Relaxed structures: Mo2SSe2Te

In strained Mo2SSe2Te, one Te atom in 4 was replaced by Cl, Sb or Bi. All runs used one cell of 24 atoms, in which the atoms and the lattice normal to the strained plane relaxed.

Mo2SSe2Te (P3m1), under +1.6% of biaxial strain in the (0001) plane, relaxed in PBE+D3(BJ) (GPAW):
{"group": "P3m1", "cell": {"a": 3.349, "c": 12.718}, "sites": [["Mo", "1a", 0, 0, 0.2628], ["Mo", "1b", "1/3", "2/3", 0.7392], ["S", "1a", 0, 0, 0.6221], ["Se", "1a", 0, 0, 0.8699], ["Se", "1b", "1/3", "2/3", 0.3912], ["Te", "1b", "1/3", "2/3", 0.1148]]}

Cl substituting for Te in Mo2SSe2Te (P3m1), under +1.6% of biaxial strain in the (0001) plane, 1 in 4, relaxed in PBE+D3(BJ) (GPAW):
{"group": "P3m1", "cell": {"a": 6.698, "c": 12.69}, "sites": [["Cl", "1a", 0, 0, 0.1253], ["Mo", "1a", 0, 0, 0.7393], ["Mo", "1c", "2/3", "1/3", 0.2621], ["Mo", "3d", 0.1544, 0.3089, 0.2606], ["Mo", "3d", 0.5003, 0.0006, 0.7396], ["S", "1c", "2/3", "1/3", 0.6219], ["S", "3d", 0.1669, 0.3338, 0.6224], ["Se", "1a", 0, 0, 0.4005], ["Se", "1c", "2/3", "1/3", 0.8709], ["Se", "3d", 0.0082, 0.5041, 0.3863], ["Se", "3d", 0.1662, 0.3324, 0.8706], ["Te", "3d", 0.0005, 0.5003, 0.1138]]}

Sb substituting for Te in Mo2SSe2Te (P3m1), under +1.6% of biaxial strain in the (0001) plane, 1 in 4, relaxed in PBE+D3(BJ) (GPAW):
{"group": "P3m1", "cell": {"a": 6.698, "c": 12.679}, "sites": [["Mo", "1a", 0, 0, 0.7385], ["Mo", "1c", "2/3", "1/3", 0.2641], ["Mo", "3d", 0.1637, 0.3274, 0.2651], ["Mo", "3d", 0.5, 0, 0.7381], ["S", "1c", "2/3", "1/3", 0.6212], ["S", "3d", 0.1666, 0.3331, 0.6212], ["Sb", "1a", 0, 0, 0.1052], ["Se", "1a", 0, 0, 0.3946], ["Se", "1c", "2/3", "1/3", 0.8697], ["Se", "3d", 0.0008, 0.5004, 0.392], ["Se", "3d", 0.1669, 0.3337, 0.8698], ["Te", "3d", 0.0003, 0.5002, 0.1161]]}

Bi substituting for Te in Mo2SSe2Te (P3m1), under +1.6% of biaxial strain in the (0001) plane, 1 in 4, relaxed in PBE+D3(BJ) (GPAW):
{"group": "P3m1", "cell": {"a": 6.698, "c": 12.761}, "sites": [["Bi", "1a", 0, 0, 0.0978], ["Mo", "1a", 0, 0, 0.7379], ["Mo", "1c", "2/3", "1/3", 0.2655], ["Mo", "3d", 0.1638, 0.3276, 0.2668], ["Mo", "3d", 0.5001, 0.0003, 0.7374], ["S", "1c", "2/3", "1/3", 0.621], ["S", "3d", 0.1665, 0.333, 0.6212], ["Se", "1a", 0, 0, 0.3952], ["Se", "1c", "2/3", "1/3", 0.8684], ["Se", "3d", 0.0011, 0.5005, 0.3928], ["Se", "3d", 0.1673, 0.3346, 0.868], ["Te", "3d", 0, 0.5, 0.1186]]}
